Crystal record: La2ScGaC (P4/mmm)

This crystal was modelled from Y2ScGaC (P4/mmm) by replacing Y by La.

Quantum ESPRESSO relaxed the cell in PBEsol, with GBRV 1.5 ultrasoft PBEsol pseudopotentials, cutoffs of 50 Ry for the orbitals and 400 Ry for the density, and Gaussian smearing of 0.1 eV. That geometry also served for OFR2 (VASP). A copy was also relaxed with the machine-learned potential PET-OMAD-S.

Computing times, on virtual CPUs of a shared Intel Xeon server
Method | k-points | One run
PBEsol (Quantum ESPRESSO) | 8×8×9 | 2.4 min on 8 CPUs
OFR2 (VASP) | 8×8×9 | not given
RPA@r2SCAN (VASP) | n/a | not given
PET-OMAD-S | n/a | under 1 s on 1 CPU
One run is the wall time to compute the 5-atom cell from scratch, at fixed geometry with those k-points, plus any analysis of its bands, orbitals and charges, which differs between methods. The RPA's time for a cell covers about twenty starts of its program, on the primitive cell and several k-meshes, which count as one run.

A machine-learned potential finds that this structure, once disturbed, distorts and gains at least 29 meV per atom. The formation energy's elemental references include diamond-cubic C. OFR2 is an orbital-free form of r2SCAN, made for metals, which takes the density's Laplacian in place of the kinetic energy density. The density of states is a broadened average over interpolated bands, and can be 20% or more from the value at the Fermi level itself.

Property | Method and value
Formation energy (eV/atom) | PBEsol gives −0.327, PET-OMAD-S gives −0.303
Volume per atom (Å³) | PBEsol gives 23.83, PET-OMAD-S gives 24.00
Bulk modulus (GPa) | PET-OMAD-S gives 66
Density of states within 0.4 eV of E_F (states/eV per atom) | PBEsol gives 0.70, OFR2 gives 0.63

It has no band gap in PBEsol, and the states at the Fermi level are mainly La d and Sc d. PBEsol in the program GPAW has no result, as it didn't converge within the allowed steps. r2SCAN in the program GPAW has no result, as it didn't converge within the allowed steps.

At 0 K, PET-OMAD-S finds it unstable, with imaginary vibration at the zone centre (down to 56i cm⁻¹). The RPA's numerical error is about 5 meV per atom in a crystal with a clear gap and 15 in one without, or at times three times that, so it doesn't resolve smaller differences. In RPA@r2SCAN (VASP), at the PBEsol geometry and so with some strain energy, this crystal's formation energy from the elements is −0.352 eV/atom.

The crystal is tetragonal (P4/mmm). Its primitive cell in POSCAR format:
La2ScGaC
1.0
5.1731 0 0
0 5.1731 0
0 0 4.4515
C Sc Ga La
1 1 1 2
Direct
0 0 0.5
0 0 0
0.5 0.5 0
0 0.5 0.5
0.5 0 0.5